Relaxed structures: Sn2SH2

In Sn2SH2, one S atom in 6 was replaced by N, F or P. All runs used one cell of 30 atoms, in which the atoms and the lattice relaxed.

N substituting for S in Sn2SH2 (C2/m), 1 in 6, relaxed in rev-vdW-DF2 (VASP):
30
Lattice="0 0 -7.674 5.2684 4.6766 3.837 5.7228 -8.4116 0" pbc="T T T"
H 4.776 -5.037 -6.347
Sn 2.865 0.219 -5.575
H 6.614 -7.283 -5.202
H 4.704 -0.933 -5.164
Sn 6.879 -6.002 -3.837
Sn 5 -2.238 -3.837
S 2.094 -1.718 -3.837
S 7.516 -1.363 -3.837
N 3.264 1.535 -3.837
Sn 5.235 2.515 -3.837
H 6.614 -7.283 -2.472
H 4.704 -0.933 -2.51
H 6.017 1.292 -2.501
Sn 2.865 0.219 -2.099
Sn 7.944 0.583 -2.009
Sn 8.354 -3.696 -1.807
H 6.356 -2.978 -1.351
H 4.518 3.558 -1.379
H 4.776 -5.037 -1.327
Sn 5.13 -6.282 0
S 7.706 -5.565 0
S 3.33 -2.325 0
S 8.926 -1.94 0
Sn 5.999 -1.691 0
Sn 4.761 2.28 0
H 6.356 -2.978 1.351
H 4.518 3.558 1.379
Sn 8.354 -3.696 1.807
Sn 7.944 0.583 2.009
H 6.017 1.292 2.501

F substituting for S in Sn2SH2 (C2/m), 1 in 6, relaxed in rev-vdW-DF2 (VASP):
30
Lattice="0 0 -7.5183 5.3604 4.8812 3.7591 5.6763 -8.6158 0" pbc="T T T"
H 4.765 -5.153 -6.21
Sn 2.778 0.158 -5.605
H 6.605 -7.414 -5.058
H 4.662 -0.728 -5.07
Sn 6.181 -6.121 -3.759
Sn 4.964 -2.078 -3.759
S 2.106 -1.601 -3.759
S 7.592 -1.216 -3.759
F 3.349 1.461 -3.759
Sn 5.893 2.744 -3.759
H 6.605 -7.414 -2.46
H 4.662 -0.728 -2.448
H 6.201 1.425 -2.434
Sn 8.338 -3.901 -1.871
Sn 2.778 0.158 -1.913
Sn 8.157 0.572 -1.893
H 4.765 -5.153 -1.309
H 6.406 -2.983 -1.315
H 4.535 3.776 -1.339
Sn 5.08 -6.486 0
S 7.697 -5.663 0
S 3.324 -2.396 0
S 8.973 -2.065 0
Sn 6.072 -1.661 0
Sn 4.787 2.442 0
H 6.406 -2.983 1.315
H 4.535 3.776 1.339
Sn 8.338 -3.901 1.871
Sn 8.157 0.572 1.893
H 6.201 1.425 2.434

P substituting for S in Sn2SH2 (C2/m), 1 in 6, relaxed in rev-vdW-DF2 (VASP):
30
Lattice="0 0 -7.5911 5.4275 4.7181 3.7956 5.7549 -8.3552 0" pbc="T T T"
H 4.856 -5.081 -6.249
Sn 2.755 0.274 -5.62
H 6.505 -7.31 -5.15
H 4.762 -0.735 -5.136
Sn 6.264 -5.993 -3.796
Sn 5.067 -2.007 -3.796
S 2.168 -1.632 -3.796
S 7.698 -1.274 -3.796
P 3.32 2.127 -3.796
Sn 5.933 2.719 -3.796
H 4.762 -0.735 -2.455
H 6.505 -7.31 -2.441
H 6.335 1.436 -2.45
Sn 2.755 0.274 -1.971
Sn 8.455 -3.85 -1.867
Sn 8.287 0.559 -1.936
H 6.44 -2.974 -1.357
H 4.856 -5.081 -1.342
H 4.652 3.667 -1.32
Sn 5.166 -6.361 0
S 7.814 -5.653 0
S 3.499 -2.391 0
S 8.993 -1.996 0
Sn 6.137 -1.702 0
Sn 5.009 2.353 0
H 4.652 3.667 1.32
H 6.44 -2.974 1.357
Sn 8.455 -3.85 1.867
Sn 8.287 0.559 1.936
H 6.335 1.436 2.45
